Relaxed structures: AgPN2

Hydrostatic pressure was applied to AgPN2. The atoms and the lattice relaxed at each pressure.

AgPN2 (I-42d), relaxed in BLYP (VASP):
{"group": "I-42d", "cell": {"a": 4.953, "c": 7.595}, "sites": [["Ag", "4a", 0, 0, 0], ["N", "8d", 0.1178, 0.75, 0.625], ["P", "4b", 0, 0, 0.5]]}

AgPN2 (I-42d), relaxed in MS0 (VASP):
{"group": "I-42d", "cell": {"a": 4.853, "c": 7.463}, "sites": [["Ag", "4a", 0, 0, 0], ["N", "8d", 0.1215, 0.75, 0.625], ["P", "4b", 0, 0, 0.5]]}

AgPN2 (I-42d), at 4 GPa, relaxed in r2SCAN (our DFT code):
{"group": "I-42d", "cell": {"a": 4.836, "c": 7.4}, "sites": [["Ag", "4a", 0, 0, 0], ["N", "8d", 0.1234, 0.75, 0.625], ["P", "4b", 0, 0, 0.5]]}

AgPN2 (I-42d), at 4 GPa, relaxed in PBEsol (our DFT code):
{"group": "I-42d", "cell": {"a": 4.779, "c": 7.485}, "sites": [["Ag", "4a", 0, 0, 0], ["N", "8d", 0.1309, 0.75, 0.625], ["P", "4b", 0, 0, 0.5]]}

AgPN2 (I-42d), at 4 GPa, relaxed in MS0 (VASP):
{"group": "I-42d", "cell": {"a": 4.82, "c": 7.419}, "sites": [["Ag", "4a", 0, 0, 0], ["N", "8d", 0.1234, 0.75, 0.625], ["P", "4b", 0, 0, 0.5]]}

AgPN2 (I-42d), at 4 GPa, relaxed in LDA (CP2K):
{"group": "I-42d", "cell": {"a": 4.735, "c": 7.474}, "sites": [["Ag", "4a", 0, 0, 0], ["N", "8d", 0.132, 0.75, 0.625], ["P", "4b", 0, 0, 0.5]]}

AgPN2 (I-42d), at 8 GPa, relaxed in r2SCAN (our DFT code):
{"group": "I-42d", "cell": {"a": 4.808, "c": 7.356}, "sites": [["Ag", "4a", 0, 0, 0], ["N", "8d", 0.1251, 0.75, 0.625], ["P", "4b", 0, 0, 0.5]]}

AgPN2 (I-42d), at 8 GPa, relaxed in PBEsol (our DFT code):
{"group": "I-42d", "cell": {"a": 4.751, "c": 7.441}, "sites": [["Ag", "4a", 0, 0, 0], ["N", "8d", 0.1325, 0.75, 0.625], ["P", "4b", 0, 0, 0.5]]}

AgPN2 (I-42d), at 8 GPa, relaxed in MS0 (VASP):
{"group": "I-42d", "cell": {"a": 4.791, "c": 7.377}, "sites": [["Ag", "4a", 0, 0, 0], ["N", "8d", 0.1251, 0.75, 0.625], ["P", "4b", 0, 0, 0.5]]}

AgPN2 (I-42d), at 8 GPa, relaxed in LDA (CP2K):
{"group": "I-42d", "cell": {"a": 4.709, "c": 7.432}, "sites": [["Ag", "4a", 0, 0, 0], ["N", "8d", 0.1333, 0.75, 0.625], ["P", "4b", 0, 0, 0.5]]}

AgPN2 (I-42d), at 12 GPa, relaxed in r2SCAN (our DFT code):
{"group": "I-42d", "cell": {"a": 4.782, "c": 7.313}, "sites": [["Ag", "4a", 0, 0, 0], ["N", "8d", 0.1267, 0.75, 0.625], ["P", "4b", 0, 0, 0.5]]}

AgPN2 (I-42d), at 12 GPa, relaxed in PBEsol (our DFT code):
{"group": "I-42d", "cell": {"a": 4.726, "c": 7.398}, "sites": [["Ag", "4a", 0, 0, 0], ["N", "8d", 0.134, 0.75, 0.625], ["P", "4b", 0, 0, 0.5]]}

AgPN2 (I-42d), at 12 GPa, relaxed in MS0 (VASP):
{"group": "I-42d", "cell": {"a": 4.764, "c": 7.337}, "sites": [["Ag", "4a", 0, 0, 0], ["N", "8d", 0.1267, 0.75, 0.625], ["P", "4b", 0, 0, 0.5]]}

AgPN2 (I-42d), at 12 GPa, relaxed in LDA (CP2K):
{"group": "I-42d", "cell": {"a": 4.686, "c": 7.391}, "sites": [["Ag", "4a", 0, 0, 0], ["N", "8d", 0.1346, 0.75, 0.625], ["P", "4b", 0, 0, 0.5]]}

AgPN2 (I-42d), at 16 GPa, relaxed in r2SCAN (our DFT code):
{"group": "I-42d", "cell": {"a": 4.759, "c": 7.272}, "sites": [["Ag", "4a", 0, 0, 0], ["N", "8d", 0.1281, 0.75, 0.625], ["P", "4b", 0, 0, 0.5]]}

AgPN2 (I-42d), at 16 GPa, relaxed in PBEsol (our DFT code):
{"group": "I-42d", "cell": {"a": 4.703, "c": 7.357}, "sites": [["Ag", "4a", 0, 0, 0], ["N", "8d", 0.1353, 0.75, 0.625], ["P", "4b", 0, 0, 0.5]]}

AgPN2 (I-42d), at 16 GPa, relaxed in BLYP (VASP):
{"group": "I-42d", "cell": {"a": 4.819, "c": 7.403}, "sites": [["Ag", "4a", 0, 0, 0], ["N", "8d", 0.1248, 0.75, 0.625], ["P", "4b", 0, 0, 0.5]]}

AgPN2 (I-42d), at 16 GPa, relaxed in MS0 (VASP):
{"group": "I-42d", "cell": {"a": 4.74, "c": 7.299}, "sites": [["Ag", "4a", 0, 0, 0], ["N", "8d", 0.1281, 0.75, 0.625], ["P", "4b", 0, 0, 0.5]]}

AgPN2 (I-42d), at 16 GPa, relaxed in LDA (CP2K):
{"group": "I-42d", "cell": {"a": 4.665, "c": 7.352}, "sites": [["Ag", "4a", 0, 0, 0], ["N", "8d", 0.1356, 0.75, 0.625], ["P", "4b", 0, 0, 0.5]]}
